Relaxed structures: BaAgVTe3

Films of BaAgVTe3 were cut with (001), (010) or (100) faces. Each has the bulk's composition, and bare surfaces. Indices refer to the conventional cell of the ordered crystal (P21/m). The in-plane lattice was held at the bulk's, and all atoms relaxed.

BaAgVTe3 (P21/m), spin-polarized, relaxed in PBEsol:
{"group": "P2_1/m", "cell": {"a": 8.127, "b": 4.268, "c": 10.0, "beta": 107.39}, "sites": [["Ag", "2e", 0.0774, 0.75, 0.0975], ["Ba", "2e", 0.233, 0.75, 0.772], ["Te", "2e", 0.1036, 0.75, 0.3768], ["Te", "2e", 0.2829, 0.25, 0.0578], ["Te", "2e", 0.4577, 0.25, 0.6271], ["V", "2e", 0.3117, 0.25, 0.3401]]}

The (001) surface of BaAgVTe3 (P21/m), 9.5 Å film, spin-polarized, relaxed in r2SCAN:
12
Lattice="8.4798 0 0 0 4.3911 0 0 0 20.1915" pbc="T T F"
Te 1.789 1.098 6.451
Te 5.36 1.098 6.479
V 3.493 3.293 7.023
Ba 7.894 3.293 7.674
Ag 4.94 1.098 9.214
Te 3.157 3.293 9.687
Te 7.565 1.098 10.504
Ag 5.783 3.293 10.977
Ba 2.829 1.098 12.517
V 7.23 1.098 13.168
Te 0.454 3.293 13.741
Te 5.362 3.293 13.712

The (001) surface of BaAgVTe3 (P21/m), 9.5 Å film, spin-polarized, relaxed in PBEsol:
12
Lattice="8.1269 0 0 0 4.2679 0 0 0 20.1915" pbc="T T F"
Te 1.814 1.067 6.43
Te 5.25 1.067 6.492
V 3.442 3.201 7.055
Ba 7.661 3.201 7.786
Ag 4.75 1.067 9.179
Te 2.961 3.201 9.651
Te 7.316 1.067 10.54
Ag 5.527 3.201 11.013
Ba 2.615 1.067 12.406
V 6.834 1.067 13.136
Te 5.026 3.201 13.699
Te 0.335 3.201 13.762

The (010) surface of BaAgVTe3 (P21/m), 8.5 Å film, spin-polarized, relaxed in r2SCAN:
24
Lattice="10.0242 -0.05 0 -2.4735 8.1112 0 0 0 19.4016" pbc="T T F"
Te 0.77 1.585 5.928
Te 4.89 3.452 6.117
Te 4.076 7.226 6.257
Ba 0.723 6.786 6.568
Ag 6.728 7.442 6.685
V 2.795 2.543 7.253
Ba 7.28 1.955 8.115
V 4.775 5.243 8.262
Te 7.878 5.738 8.503
Ag 0.69 0.743 8.714
Te 2.125 4.502 8.815
Te 3.453 0.847 9.147
Te 4.098 7.214 10.255
Te 5.426 3.559 10.586
Ag 6.86 7.319 10.688
Te -0.328 2.323 10.899
V 2.776 2.818 11.139
Ba 0.271 6.106 11.287
V 4.756 5.518 12.149
Ag 0.823 0.619 12.716
Ba 6.828 1.275 12.833
Te 3.475 0.835 13.144
Te 2.66 4.61 13.284
Te 6.781 6.476 13.473

The (010) surface of BaAgVTe3 (P21/m), 8.5 Å film, spin-polarized, relaxed in PBEsol:
24
Lattice="10.0002 -0.0001 0 -2.429 7.7554 0 0 0 19.4016" pbc="T T F"
Te 0.896 1.617 6.108
Te 4.789 3.215 6.291
Te 4.204 6.847 6.31
Ba 0.765 6.666 6.56
Ag 6.84 7.17 6.62
V 2.873 2.418 7.704
Ba 7.553 2.058 7.955
V 4.776 5.037 8.403
Te 7.852 5.499 8.525
Ag 0.74 0.663 8.739
Te 2.107 4.503 8.944
Te 3.403 0.572 9.406
Te 4.168 7.183 9.995
Te 5.464 3.252 10.458
Ag 6.831 7.093 10.662
Te -0.281 2.256 10.876
V 2.795 2.719 10.998
Ba 0.018 5.698 11.446
V 4.698 5.338 11.697
Ag 0.731 0.585 12.781
Ba 6.806 1.089 12.842
Te 3.367 0.909 13.092
Te 2.782 4.54 13.11
Te 6.675 6.138 13.294

The (100) surface of BaAgVTe3 (P21/m), 7.8 Å film, spin-polarized, relaxed in r2SCAN:
12
Lattice="4.3911 0 0 0 10.0242 0 0 0 19.5561" pbc="T T F"
Te 3.293 3.82 6.527
Ag 3.293 1.159 7.024
Te 1.098 9.753 7.7
Ba 3.293 7.166 7.983
V 1.098 2.925 8.123
Te 1.098 5.254 9.604
Te 3.293 2.336 9.952
V 3.293 4.665 11.433
Ba 1.098 0.424 11.573
Te 3.293 7.861 11.856
Ag 1.098 6.43 12.532
Te 1.098 3.77 13.029

The (100) surface of BaAgVTe3 (P21/m), 7.8 Å film, spin-polarized, relaxed in PBEsol:
12
Lattice="4.2679 0 0 0 10.0002 0 0 0 19.5561" pbc="T T F"
Te 3.201 3.776 6.635
Ag 3.201 1.125 7.09
Ba 3.201 7.136 8.038
Te 1.067 9.759 7.953
V 1.067 2.827 8.157
Te 1.067 5.156 9.576
Te 3.201 2.415 9.98
V 3.201 4.745 11.4
Ba 1.067 0.435 11.519
Te 3.201 7.813 11.603
Ag 1.067 6.446 12.466
Te 1.067 3.796 12.921
